Relaxed structures: YSi2

The amount of Na in YSi2 was varied, by putting it in place of one Si atom in cells of 54, 36 and 24 atoms. In each cell the atoms and the lattice relaxed.

YSi2 (P6/mmm), relaxed in HSE03:
{"group": "P6/mmm", "cell": {"a": 4.081, "c": 3.964}, "sites": [["Si", "2d", "1/3", "2/3", 0.5], ["Y", "1a", 0, 0, 0]]}

Na substituting for Si in YSi2 (P6/mmm), 2.78% Na, relaxed in r2SCAN:
{"group": "R3m", "cell": {"a": 12.336, "c": 23.78}, "sites": [["Na", "3a", 0, 0, 0.7044], ["Si", "3a", 0, 0, 0.0252], ["Si", "3a", 0, 0, 0.1951], ["Si", "3a", 0, 0, 0.3617], ["Si", "3a", 0, 0, 0.5357], ["Si", "3a", 0, 0, 0.8485], ["Si", "9b", 0.0927, 0.5464, 0.3593], ["Si", "9b", 0.1096, 0.2192, 0.361], ["Si", "9b", 0.1097, 0.2193, 0.028], ["Si", "9b", 0.1107, 0.5553, 0.1963], ["Si", "9b", 0.1108, 0.5554, 0.5266], ["Si", "9b", 0.1108, 0.2216, 0.1943], ["Si", "18c", 0.0004, 0.3343, 0.8612], ["Si", "18c", 0.0073, 0.3369, 0.0277], ["Y", "9b", 0.2128, 0.4255, 0.4456], ["Y", "9b", 0.2163, 0.1081, 0.9418], ["Y", "9b", 0.2167, 0.4335, 0.2772], ["Y", "9b", 0.2189, 0.1094, 0.1116], ["Y", "9b", 0.22, 0.11, 0.4463], ["Y", "9b", 0.2212, 0.1106, 0.2773]]}

Na substituting for Si in YSi2 (P6/mmm), 2.78% Na, relaxed in PBEsol:
{"group": "R3m", "cell": {"a": 12.314, "c": 23.175}, "sites": [["Na", "3a", 0, 0, 0.0335], ["Si", "3a", 0, 0, 0.1834], ["Si", "3a", 0, 0, 0.3593], ["Si", "3a", 0, 0, 0.5287], ["Si", "3a", 0, 0, 0.6949], ["Si", "3a", 0, 0, 0.8696], ["Si", "9b", 0.0939, 0.547, 0.693], ["Si", "9b", 0.1095, 0.219, 0.6946], ["Si", "9b", 0.1099, 0.2197, 0.3612], ["Si", "9b", 0.1107, 0.2214, 0.5275], ["Si", "9b", 0.1108, 0.5554, 0.8596], ["Si", "9b", 0.1108, 0.5554, 0.5299], ["Si", "18c", 0.0003, 0.3329, 0.5277], ["Si", "18c", 0.0066, 0.3366, 0.3611], ["Y", "9b", 0.214, 0.4281, 0.7787], ["Y", "9b", 0.2161, 0.4322, 0.6107], ["Y", "9b", 0.2165, 0.1082, 0.2755], ["Y", "9b", 0.2185, 0.1093, 0.4446], ["Y", "9b", 0.2189, 0.1095, 0.7796], ["Y", "9b", 0.2215, 0.1107, 0.6109]]}

Na substituting for Si in YSi2 (P6/mmm), 2.78% Na, relaxed in r2SCAN+D3(BJ):
{"group": "R3m", "cell": {"a": 12.273, "c": 23.571}, "sites": [["Na", "3a", 0, 0, 0.7052], ["Si", "3a", 0, 0, 0.0253], ["Si", "3a", 0, 0, 0.195], ["Si", "3a", 0, 0, 0.3615], ["Si", "3a", 0, 0, 0.5354], ["Si", "3a", 0, 0, 0.8487], ["Si", "9b", 0.0936, 0.5468, 0.3592], ["Si", "9b", 0.1096, 0.2193, 0.361], ["Si", "9b", 0.1097, 0.2195, 0.028], ["Si", "9b", 0.1107, 0.5554, 0.1963], ["Si", "9b", 0.1107, 0.5554, 0.5266], ["Si", "9b", 0.1108, 0.2216, 0.1944], ["Si", "18c", 0.0004, 0.3342, 0.8611], ["Si", "18c", 0.007, 0.3368, 0.0276], ["Y", "9b", 0.2131, 0.4262, 0.4455], ["Y", "9b", 0.2162, 0.1081, 0.9419], ["Y", "9b", 0.2172, 0.4344, 0.2774], ["Y", "9b", 0.2189, 0.1094, 0.1115], ["Y", "9b", 0.2199, 0.11, 0.4462], ["Y", "9b", 0.2213, 0.1107, 0.2774]]}

Na substituting for Si in YSi2 (P6/mmm), 2.78% Na, relaxed in HSE03:
{"group": "R3m", "cell": {"a": 12.349, "c": 23.628}, "sites": [["Na", "3a", 0, 0, 0.7025], ["Si", "3a", 0, 0, 0.0254], ["Si", "3a", 0, 0, 0.1951], ["Si", "3a", 0, 0, 0.3618], ["Si", "3a", 0, 0, 0.5361], ["Si", "3a", 0, 0, 0.8489], ["Si", "9b", 0.0926, 0.5463, 0.3594], ["Si", "9b", 0.1095, 0.219, 0.3611], ["Si", "9b", 0.1096, 0.2192, 0.0279], ["Si", "9b", 0.1105, 0.5553, 0.1965], ["Si", "9b", 0.1106, 0.5553, 0.5264], ["Si", "9b", 0.1108, 0.2215, 0.1941], ["Si", "18c", 0.0004, 0.3343, 0.8612], ["Si", "18c", 0.0075, 0.3371, 0.0277], ["Y", "9b", 0.2131, 0.4262, 0.4455], ["Y", "9b", 0.2159, 0.1079, 0.942], ["Y", "9b", 0.2164, 0.4328, 0.2774], ["Y", "9b", 0.2186, 0.1093, 0.1115], ["Y", "9b", 0.2194, 0.1097, 0.4464], ["Y", "9b", 0.221, 0.1105, 0.2773]]}

Na substituting for Si in YSi2 (P6/mmm), 2.78% Na, relaxed in HSE06:
{"group": "R3m", "cell": {"a": 12.337, "c": 23.627}, "sites": [["Na", "3a", 0, 0, 0.0362], ["Si", "3a", 0, 0, 0.1819], ["Si", "3a", 0, 0, 0.3585], ["Si", "3a", 0, 0, 0.5284], ["Si", "3a", 0, 0, 0.6951], ["Si", "3a", 0, 0, 0.8694], ["Si", "9b", 0.0924, 0.5462, 0.6927], ["Si", "9b", 0.1095, 0.219, 0.6944], ["Si", "9b", 0.1095, 0.219, 0.3613], ["Si", "9b", 0.1104, 0.5552, 0.5299], ["Si", "9b", 0.1106, 0.5553, 0.8598], ["Si", "9b", 0.1108, 0.2215, 0.5275], ["Si", "18c", 0.0004, 0.3344, 0.1945], ["Si", "18c", 0.0078, 0.3373, 0.361], ["Y", "9b", 0.213, 0.4259, 0.7788], ["Y", "9b", 0.2158, 0.1079, 0.2753], ["Y", "9b", 0.2165, 0.4329, 0.6107], ["Y", "9b", 0.2185, 0.1093, 0.4449], ["Y", "9b", 0.2193, 0.1097, 0.7798], ["Y", "9b", 0.221, 0.1105, 0.6106]]}

Na substituting for Si in YSi2 (P6/mmm), 4.17% Na, relaxed in r2SCAN:
{"group": "R32", "cell": {"a": 14.262, "c": 11.905}, "sites": [["Na", "3a", 0, 0, 0], ["Si", "6c", 0, 0, 0.3186], ["Si", "9d", 0, 0.1787, 0], ["Si", "9d", 0, 0.4975, 0], ["Si", "9d", 0, 0.6631, 0], ["Si", "18f", 0.0004, 0.1659, 0.3327], ["Si", "18f", 0.0039, 0.5047, 0.3342], ["Y", "9e", 0, 0.3307, 0.5], ["Y", "9e", 0, 0.8366, 0.5], ["Y", "18f", 0.0023, 0.8257, 0.1684]]}

Na substituting for Si in YSi2 (P6/mmm), 4.17% Na, relaxed in PBEsol:
{"group": "R32", "cell": {"a": 14.23, "c": 11.623}, "sites": [["Na", "3a", 0, 0, 0], ["Si", "6c", 0, 0, 0.319], ["Si", "9d", 0, 0.1778, 0], ["Si", "9d", 0, 0.4978, 0], ["Si", "9d", 0, 0.6633, 0], ["Si", "18f", 0.0004, 0.166, 0.3321], ["Si", "18f", 0.0035, 0.5042, 0.3341], ["Y", "9e", 0, 0.3309, 0.5], ["Y", "9e", 0, 0.8368, 0.5], ["Y", "18f", 0.0021, 0.8259, 0.1681]]}

Na substituting for Si in YSi2 (P6/mmm), 4.17% Na, relaxed in r2SCAN+D3(BJ):
{"group": "R32", "cell": {"a": 14.19, "c": 11.802}, "sites": [["Na", "3b", 0, 0, 0.5], ["Si", "6c", 0, 0, 0.1812], ["Si", "9e", 0, 0.1783, 0.5], ["Si", "9e", 0, 0.4976, 0.5], ["Si", "9e", 0, 0.6632, 0.5], ["Si", "18f", 0.0004, 0.166, 0.8327], ["Si", "18f", 0.0037, 0.5045, 0.8342], ["Y", "9d", 0, 0.3308, 0], ["Y", "9d", 0, 0.8365, 0], ["Y", "18f", 0.0022, 0.8261, 0.6682]]}

Na substituting for Si in YSi2 (P6/mmm), 4.17% Na, relaxed in HSE03:
{"group": "R32", "cell": {"a": 14.266, "c": 11.844}, "sites": [["Na", "3a", 0, 0, 0], ["Si", "6c", 0, 0, 0.3186], ["Si", "9d", 0, 0.1786, 0], ["Si", "9d", 0, 0.4974, 0], ["Si", "9d", 0, 0.6629, 0], ["Si", "18f", 0.0002, 0.1659, 0.3325], ["Si", "18f", 0.0038, 0.5047, 0.3343], ["Y", "9e", 0, 0.3308, 0.5], ["Y", "9e", 0, 0.8366, 0.5], ["Y", "18f", 0.0024, 0.8257, 0.1682]]}

Na substituting for Si in YSi2 (P6/mmm), 4.17% Na, relaxed in HSE06:
{"group": "R32", "cell": {"a": 14.252, "c": 11.842}, "sites": [["Na", "3a", 0, 0, 0], ["Si", "6c", 0, 0, 0.3186], ["Si", "9d", 0, 0.1786, 0], ["Si", "9d", 0, 0.4972, 0], ["Si", "9d", 0, 0.6627, 0], ["Si", "18f", 0.0001, 0.1658, 0.3326], ["Si", "18f", 0.0038, 0.5049, 0.3344], ["Y", "9e", 0, 0.3308, 0.5], ["Y", "9e", 0, 0.8366, 0.5], ["Y", "18f", 0.0025, 0.8258, 0.1682]]}

Na substituting for Si in YSi2 (P6/mmm), 6.25% Na, relaxed in r2SCAN:
{"group": "P-6m2", "cell": {"a": 8.28, "c": 7.908}, "sites": [["Na", "1b", 0, 0, 0.5], ["Si", "1a", 0, 0, 0], ["Si", "1e", "2/3", "1/3", 0], ["Si", "1f", "2/3", "1/3", 0.5], ["Si", "3j", 0.1689, 0.3378, 0], ["Si", "3j", 0.5005, 0.001, 0], ["Si", "3k", 0.1759, 0.3517, 0.5], ["Si", "3k", 0.5018, 0.0037, 0.5], ["Y", "2h", "1/3", "2/3", 0.2474], ["Y", "6n", 0.3457, 0.1728, 0.2424]]}

Na substituting for Si in YSi2 (P6/mmm), 6.25% Na, relaxed in PBEsol:
{"group": "P-6m2", "cell": {"a": 8.264, "c": 7.71}, "sites": [["Na", "1b", 0, 0, 0.5], ["Si", "1a", 0, 0, 0], ["Si", "1e", "2/3", "1/3", 0], ["Si", "1f", "2/3", "1/3", 0.5], ["Si", "3j", 0.1687, 0.3373, 0], ["Si", "3j", 0.5004, 0.0008, 0], ["Si", "3k", 0.1754, 0.3509, 0.5], ["Si", "3k", 0.5018, 0.0037, 0.5], ["Y", "2h", "1/3", "2/3", 0.2477], ["Y", "6n", 0.3457, 0.1728, 0.2436]]}

Na substituting for Si in YSi2 (P6/mmm), 6.25% Na, relaxed in r2SCAN+D3(BJ):
{"group": "P-6m2", "cell": {"a": 8.236, "c": 7.84}, "sites": [["Na", "1c", "1/3", "2/3", 0], ["Si", "1a", 0, 0, 0], ["Si", "1b", 0, 0, 0.5], ["Si", "1d", "1/3", "2/3", 0.5], ["Si", "3j", 0.3298, 0.1649, 0], ["Si", "3j", 0.5089, 0.0177, 0], ["Si", "3k", 0.3324, 0.1662, 0.5], ["Si", "3k", 0.5022, 0.0043, 0.5], ["Y", "2i", "2/3", "1/3", 0.2528], ["Y", "6n", 0.1609, 0.3219, 0.2572]]}

Na substituting for Si in YSi2 (P6/mmm), 6.25% Na, relaxed in HSE03:
{"group": "P-6m2", "cell": {"a": 8.286, "c": 7.863}, "sites": [["Na", "1a", 0, 0, 0], ["Si", "1b", 0, 0, 0.5], ["Si", "1e", "2/3", "1/3", 0], ["Si", "1f", "2/3", "1/3", 0.5], ["Si", "3j", 0.1758, 0.3516, 0], ["Si", "3j", 0.5019, 0.0038, 0], ["Si", "3k", 0.1692, 0.3385, 0.5], ["Si", "3k", 0.5007, 0.0015, 0.5], ["Y", "2h", "1/3", "2/3", 0.252], ["Y", "6n", 0.3458, 0.1729, 0.2569]]}

Na substituting for Si in YSi2 (P6/mmm), 6.25% Na, relaxed in HSE06:
{"group": "P-6m2", "cell": {"a": 8.279, "c": 7.861}, "sites": [["Na", "1a", 0, 0, 0], ["Si", "1b", 0, 0, 0.5], ["Si", "1e", "2/3", "1/3", 0], ["Si", "1f", "2/3", "1/3", 0.5], ["Si", "3j", 0.1758, 0.3516, 0], ["Si", "3j", 0.502, 0.0039, 0], ["Si", "3k", 0.1694, 0.3388, 0.5], ["Si", "3k", 0.5009, 0.0017, 0.5], ["Y", "2h", "1/3", "2/3", 0.2521], ["Y", "6n", 0.3457, 0.1729, 0.257]]}
